Relaxed structures: VCo3Ni3

Films of VCo3Ni3 were cut with (0001) or (10-10) faces. Each has the bulk's composition, and bare surfaces. Indices refer to the conventional cell of the ordered crystal (P63/m). The in-plane lattice was held at the bulk's, and all atoms relaxed.

VCo3Ni3 (P63/m), spin-polarized, relaxed in PBEsol:
{"group": "P6_3/m", "cell": {"a": 6.556, "c": 3.983}, "sites": [["Co", "6h", 0.0446, 0.8105, 0.75], ["Ni", "6h", 0.0914, 0.6207, 0.25], ["V", "2d", "1/3", "2/3", 0.75]]}

The (0001) surface of VCo3Ni3 (P63/m), 10.0 Å film, spin-polarized, relaxed in r2SCAN (doubtful):
35
Lattice="6.608 0 0 -3.304 5.7227 0 0 0 20.965" pbc="T T F"
Co 1.39 0.225 6.538
Co 5.718 1.092 6.538
V 3.304 1.908 6.475
Ni 0.921 2.744 6.473
Ni -1.388 3.554 6.473
Co 2.804 4.406 6.538
Ni 0.468 5.148 6.473
V 0 3.815 8.447
Ni 2.829 0.524 8.482
Co 0.49 1.336 8.468
Ni 4.739 2.188 8.482
Ni 2.344 3.01 8.482
Co -2.392 4.63 8.468
Co 1.902 5.479 8.468
Co 1.384 0.239 10.482
Co 5.709 1.079 10.482
V 3.304 1.908 10.482
Ni 0.957 2.711 10.482
Ni -1.435 3.539 10.482
Co 2.819 4.405 10.482
Ni 0.478 5.196 10.482
Ni 2.829 0.524 12.483
Co 0.49 1.336 12.497
Ni 4.739 2.188 12.483
Ni 2.344 3.01 12.483
V 0 3.815 12.518
Co -2.392 4.63 12.497
Co 1.902 5.479 12.497
Co 1.39 0.225 14.427
Co 5.718 1.092 14.427
Co 2.804 4.406 14.427
V 3.304 1.908 14.49
Ni 0.921 2.744 14.492
Ni -1.388 3.554 14.492
Ni 0.468 5.148 14.492

The (0001) surface of VCo3Ni3 (P63/m), 10.0 Å film, spin-polarized, relaxed in PBEsol (doubtful):
35
Lattice="6.5564 0 0 -3.2782 5.678 0 0 0 20.965" pbc="T T F"
Ni 0.927 2.694 6.506
Ni -1.409 3.528 6.506
Ni 0.482 5.134 6.506
Co 1.368 0.242 6.556
Co 5.663 1.063 6.556
V 3.278 1.893 6.567
Co 2.804 4.372 6.556
Ni 2.788 0.522 8.502
Co 0.482 1.338 8.478
Ni 4.711 2.154 8.502
Ni 2.336 3.003 8.502
V 0 3.785 8.46
Co -2.36 4.592 8.478
Co 1.878 5.426 8.478
Co 1.378 0.248 10.482
Co 5.652 1.07 10.482
V 3.278 1.893 10.482
Ni 0.938 2.678 10.482
Ni -1.429 3.527 10.482
Co 2.804 4.36 10.482
Ni 0.49 5.152 10.482
Ni 2.788 0.522 12.463
Co 0.482 1.338 12.487
Ni 4.711 2.154 12.463
Ni 2.336 3.003 12.463
V 0 3.785 12.505
Co -2.36 4.592 12.487
Co 1.878 5.426 12.487
Co 1.368 0.242 14.409
Co 5.663 1.063 14.409
V 3.278 1.893 14.398
Co 2.804 4.372 14.409
Ni 0.927 2.694 14.459
Ni -1.409 3.528 14.459
Ni 0.482 5.134 14.459

The (10-10) surface of VCo3Ni3 (P63/m), 11.4 Å film, spin-polarized, relaxed in r2SCAN (doubtful):
28
Lattice="6.608 0 0 0 4.0164 0 0 0 23.8494" pbc="T T F"
Co 1.44 1.004 6.529
Ni 2.805 3.012 6.814
Co 5.678 1.004 7.352
Co 0.456 3.012 7.552
V 3.319 1.004 8.113
Ni 4.735 3.012 8.36
Ni 0.942 1.004 8.909
Ni 2.34 3.012 9.215
Ni 5.176 1.004 9.759
V 6.598 3.012 10.02
Co 2.816 1.004 10.588
Co 4.211 3.012 10.84
Ni 0.475 1.004 11.392
Co 1.917 3.012 11.683
Co 4.691 1.004 12.166
Ni 6.133 3.012 12.457
Co 2.397 1.004 13.01
Co 3.792 3.012 13.261
V 0.01 1.004 13.83
Ni 1.432 3.012 14.091
Ni 4.268 1.004 14.634
Ni 5.666 3.012 14.941
Ni 1.873 1.004 15.489
V 3.289 3.012 15.737
Co 6.152 1.004 16.297
Co 0.93 3.012 16.497
Ni 3.803 1.004 17.035
Co 5.168 3.012 17.321

The (10-10) surface of VCo3Ni3 (P63/m), 11.4 Å film, spin-polarized, relaxed in PBEsol:
28
Lattice="6.5564 0 0 0 3.983 0 0 0 23.8494" pbc="T T F"
Co 1.38 0.996 6.658
Ni 2.826 2.987 6.824
Co 5.676 0.996 7.411
Co 0.498 2.987 7.589
V 3.274 0.996 8.107
Ni 4.716 2.987 8.38
Ni 0.94 0.996 8.985
Ni 2.35 2.987 9.255
Ni 5.119 0.996 9.779
V 6.55 2.987 10.014
Co 2.813 0.996 10.594
Co 4.196 2.987 10.853
Ni 0.491 0.996 11.412
Co 1.888 2.987 11.659
Co 4.668 0.996 12.191
Ni 6.066 2.987 12.437
Co 2.36 0.996 12.996
Co 3.743 2.987 13.255
V 0.007 0.996 13.836
Ni 1.437 2.987 14.07
Ni 4.207 0.996 14.594
Ni 5.616 2.987 14.864
Ni 1.84 0.996 15.469
V 3.283 2.987 15.742
Co 6.059 0.996 16.261
Co 0.88 2.987 16.438
Ni 3.731 0.996 17.025
Co 5.177 2.987 17.191
